Relaxed structures: CaPt2

In CaPt2, every Ca atom was replaced by Li, Na or Y. Each began in the structure of CaPt2, and the atoms and the lattice relaxed within its symmetry.

CaPt2 (Fd-3m), relaxed in RPBE (Quantum ESPRESSO):
{"group": "Fd-3m", "origin": 2, "cell": {"a": 7.768}, "sites": [["Ca", "8a", 0.125, 0.125, 0.125], ["Pt", "16d", 0, 0, 0.5]]}

CaPt2 (Fd-3m), relaxed in rev-vdW-DF2 (CP2K):
{"group": "Fd-3m", "origin": 2, "cell": {"a": 7.677}, "sites": [["Ca", "8a", 0.125, 0.125, 0.125], ["Pt", "16d", 0, 0, 0.5]]}

YPt2 (Fd-3m), relaxed in PBE (VASP):
{"group": "Fd-3m", "origin": 2, "cell": {"a": 7.689}, "sites": [["Pt", "16d", 0, 0, 0.5], ["Y", "8a", 0.125, 0.125, 0.125]]}

YPt2 (Fd-3m), relaxed in RPBE (Quantum ESPRESSO):
{"group": "Fd-3m", "origin": 2, "cell": {"a": 7.739}, "sites": [["Pt", "16d", 0, 0, 0.5], ["Y", "8a", 0.125, 0.125, 0.125]]}

YPt2 (Fd-3m), relaxed in rev-vdW-DF2 (CP2K):
{"group": "Fd-3m", "origin": 2, "cell": {"a": 7.661}, "sites": [["Pt", "16d", 0, 0, 0.5], ["Y", "8a", 0.125, 0.125, 0.125]]}

NaPt2 (Fd-3m), held on the lattice of CaPt2, relaxed in PBE (VASP):
{"group": "Fd-3m", "origin": 2, "cell": {"a": 7.71}, "sites": [["Na", "8a", 0.125, 0.125, 0.125], ["Pt", "16d", 0, 0, 0.5]]}

NaPt2 (Fd-3m), held on the lattice of CaPt2, relaxed in r2SCAN (VASP):
{"group": "Fd-3m", "origin": 2, "cell": {"a": 7.659}, "sites": [["Na", "8a", 0.125, 0.125, 0.125], ["Pt", "16d", 0, 0, 0.5]]}
